Relaxed structures: HfZrGe2O8

Biaxial strain was applied to HfZrGe2O8 in the (001) plane. Positive strain is tensile. The atoms and the rest of the lattice relaxed, so that the only stress is the imposed one.

HfZrGe2O8 (I-4), -0.75% biaxial strain in the (001) plane, relaxed in PBE (GPAW):
{"group": "I-4", "cell": {"a": 4.875, "c": 10.718}, "sites": [["Ge", "2a", 0, 0, 0], ["Ge", "2d", 0, 0.5, 0.75], ["Hf", "2b", 0, 0, 0.5], ["O", "8g", 0.1759, 0.2311, 0.6672], ["O", "8g", 0.177, 0.7318, 0.0825], ["Zr", "2c", 0, 0.5, 0.25]]}

HfZrGe2O8 (I-4), -1.5% biaxial strain in the (001) plane, relaxed in PBE (GPAW):
{"group": "I-4", "cell": {"a": 4.838, "c": 10.791}, "sites": [["Ge", "2a", 0, 0, 0], ["Ge", "2d", 0, 0.5, 0.75], ["Hf", "2b", 0, 0, 0.5], ["O", "8g", 0.177, 0.2313, 0.6672], ["O", "8g", 0.1779, 0.7321, 0.0826], ["Zr", "2c", 0, 0.5, 0.25]]}

HfZrGe2O8 (I-4), -2.25% biaxial strain in the (001) plane, relaxed in PBE (GPAW):
{"group": "I-4", "cell": {"a": 4.801, "c": 10.869}, "sites": [["Ge", "2a", 0, 0, 0], ["Ge", "2d", 0, 0.5, 0.75], ["Hf", "2b", 0, 0, 0.5], ["O", "8g", 0.1778, 0.2315, 0.6671], ["O", "8g", 0.1787, 0.7324, 0.0827], ["Zr", "2c", 0, 0.5, 0.25]]}

HfZrGe2O8 (I-4), -2.25% biaxial strain in the (001) plane, other dimensions held, relaxed in PBE (GPAW):
{"group": "I-4", "cell": {"a": 4.801, "c": 10.647}, "sites": [["Ge", "2a", 0, 0, 0], ["Ge", "2d", 0, 0.5, 0.75], ["Hf", "2b", 0, 0, 0.5], ["O", "8g", 0.1774, 0.2322, 0.6657], ["O", "8g", 0.1782, 0.7329, 0.084], ["Zr", "2c", 0, 0.5, 0.25]]}
